Relaxed structures: LaIr4B4

One point defect at a time was put into LaIr4B4: B vacancy; Ir vacancy; H interstitial. The perfect cell has 36 atoms. Its lattice was held, and the atoms relaxed.

A neutral B vacancy in LaIr4B4 (P42/n), 36-atom cell, relaxed in r2SCAN:
35
Lattice="0 0 7.9183 7.7179 0 3.9592 0 7.7179 3.9592" pbc="T T T"
B 2.162 1.229 2.399
B 1.702 2.629 3.545
Ir 1.249 4.701 3.541
Ir 3.025 1.233 4.381
B 5.089 1.733 4.358
B 6.492 2.194 5.516
Ir 0.835 2.655 5.521
B 1.197 5.589 5.527
La 3.869 3.87 6.026
Ir 5.077 0.842 6.326
B 2.152 1.225 6.348
B 5.544 6.442 6.275
Ir 2.626 6.875 6.37
B 1.675 2.63 7.493
Ir 6.508 2.992 7.505
Ir 1.167 4.702 7.493
B 6.082 5.118 7.481
Ir 3.007 1.226 8.343
B 5.068 1.696 8.325
B 2.634 5.988 8.339
Ir 4.696 6.497 8.312
Ir 6.856 5.116 9.437
B 6.486 2.155 9.469
Ir 0.869 2.678 9.485
B 1.187 5.551 9.479
La 3.979 3.9 10.09
Ir 5.089 0.831 10.306
Ir 2.616 6.887 10.292
B 5.553 6.419 10.369
Ir 6.58 2.976 11.454
La 7.696 0.026 11.859
La 7.684 7.672 11.869
B 2.666 5.984 12.294
Ir 4.652 6.59 12.266
Ir 6.855 4.99 13.428

A neutral Ir vacancy in LaIr4B4 (P42/n), 36-atom cell, relaxed in r2SCAN:
35
Lattice="0 0 7.9183 7.7179 0 3.9592 0 7.7179 3.9592" pbc="T T T"
B 2.176 1.241 2.393
B 1.685 2.644 3.546
Ir 1.175 4.703 3.551
Ir 3.075 1.287 4.37
B 5.199 1.716 4.356
B 6.412 2.325 5.438
Ir 0.772 2.648 5.495
B 1.227 5.561 5.525
La 3.811 3.826 6.009
B 2.135 1.238 6.333
B 5.516 6.443 6.347
Ir 5.057 0.811 6.375
Ir 2.631 6.883 6.358
B 1.582 2.6 7.483
Ir 6.492 2.982 7.488
Ir 1.23 4.691 7.504
B 5.979 5.03 7.511
La 0.046 7.707 7.931
Ir 2.997 1.238 8.335
B 2.648 5.971 8.339
Ir 4.692 6.465 8.332
B 5.089 1.681 8.356
B 6.535 2.05 9.515
Ir 0.822 2.682 9.466
Ir 6.886 5.067 9.49
B 1.24 5.496 9.478
La 3.947 3.848 9.985
Ir 5.068 0.835 10.326
B 5.612 6.532 10.3
Ir 2.62 6.887 10.31
B 6.218 5.212 11.447
La 7.652 0.125 11.888
B 2.619 6.031 12.282
Ir 4.707 6.425 12.293
Ir 6.864 5.031 13.412

A neutral Ir vacancy in LaIr4B4 (P42/n), 36-atom cell, relaxed in PBEsol:
35
Lattice="0 0 7.9087 7.6594 0 3.9543 0 7.6594 3.9543" pbc="T T T"
B 2.161 1.228 2.397
B 1.671 2.619 3.537
Ir 1.156 4.674 3.545
La 7.59 0.123 3.983
B 5.157 1.732 4.34
Ir 3.048 1.255 4.368
B 6.355 2.369 5.406
Ir 0.785 2.645 5.484
B 1.213 5.517 5.516
La 3.782 3.796 6.001
B 2.121 1.226 6.33
B 5.477 6.395 6.346
Ir 5.019 0.818 6.354
Ir 2.624 6.821 6.355
B 1.569 2.573 7.472
Ir 6.465 2.948 7.479
Ir 1.2 4.658 7.493
B 5.934 4.992 7.496
La 0.042 7.648 7.933
Ir 2.97 1.206 8.328
B 5.058 1.654 8.343
B 2.623 5.927 8.332
Ir 4.664 6.432 8.328
B 6.48 2.059 9.512
Ir 0.826 2.672 9.453
Ir 6.824 4.999 9.473
B 1.228 5.451 9.464
La 3.907 3.815 9.963
Ir 5.017 0.832 10.314
B 5.571 6.474 10.294
Ir 2.615 6.826 10.299
B 6.172 5.145 11.431
B 2.601 5.99 12.273
Ir 4.684 6.395 12.278
Ir 6.8 4.965 13.396

A neutral H interstitial in LaIr4B4 (P42/n), 36-atom cell, relaxed in r2SCAN:
37
Lattice="0 0 7.9183 7.7179 0 3.9592 0 7.7179 3.9592" pbc="T T T"
H 0.355 1.107 1.918
B 2.365 1.267 2.413
Ir 1.233 4.677 3.548
B 1.757 2.662 3.574
Ir 3.027 1.212 4.403
B 5.085 1.683 4.381
B 6.391 2.281 5.519
Ir 0.817 2.593 5.514
B 1.209 5.572 5.524
La 3.826 3.851 5.935
Ir 5.085 0.831 6.361
B 2.129 1.199 6.359
B 5.508 6.465 6.354
Ir 2.629 6.852 6.371
B 1.685 2.609 7.493
Ir 6.459 3.009 7.511
Ir 1.226 4.669 7.51
B 5.993 5.066 7.509
La 0.014 7.671 7.957
Ir 3.018 1.2 8.327
B 5.076 1.673 8.338
B 2.624 5.998 8.341
Ir 4.689 6.476 8.353
B 6.481 2.125 9.479
Ir 0.848 2.563 9.485
Ir 6.884 5.09 9.476
B 1.218 5.509 9.49
La 3.871 3.866 9.881
Ir 5.065 0.827 10.324
B 5.579 6.501 10.314
Ir 2.614 6.862 10.319
Ir 6.473 3.013 11.445
B 6.025 5.079 11.455
B 2.625 6.016 12.299
Ir 4.694 6.475 12.287
Ir 6.853 5.078 13.447
La 7.671 7.668 15.739

A neutral H interstitial in LaIr4B4 (P42/n), 36-atom cell, relaxed in PBEsol:
37
Lattice="0 0 7.9087 7.6594 0 3.9543 0 7.6594 3.9543" pbc="T T T"
H 0.314 1.093 1.912
B 2.338 1.258 2.414
Ir 1.211 4.651 3.541
B 1.744 2.639 3.564
Ir 2.995 1.188 4.403
B 5.048 1.666 4.38
B 6.35 2.264 5.512
Ir 0.818 2.593 5.504
B 1.202 5.526 5.515
La 3.801 3.821 5.925
B 5.465 6.414 6.35
Ir 5.035 0.831 6.358
B 2.116 1.193 6.355
Ir 2.622 6.797 6.365
B 1.671 2.592 7.481
Ir 6.425 2.978 7.503
Ir 1.204 4.644 7.496
B 5.95 5.027 7.495
La 0.013 7.617 7.948
Ir 2.985 1.177 8.318
B 5.038 1.656 8.333
B 2.606 5.955 8.334
Ir 4.662 6.442 8.345
B 6.432 2.108 9.467
Ir 0.848 2.563 9.474
Ir 6.825 5.034 9.458
B 1.21 5.47 9.475
La 3.842 3.834 9.868
Ir 5.012 0.827 10.314
B 5.538 6.449 10.305
Ir 2.613 6.802 10.308
Ir 6.437 2.981 11.429
B 5.987 5.041 11.437
B 2.607 5.973 12.289
Ir 4.669 6.44 12.275
Ir 6.796 5.021 13.426
La 7.617 7.61 15.719
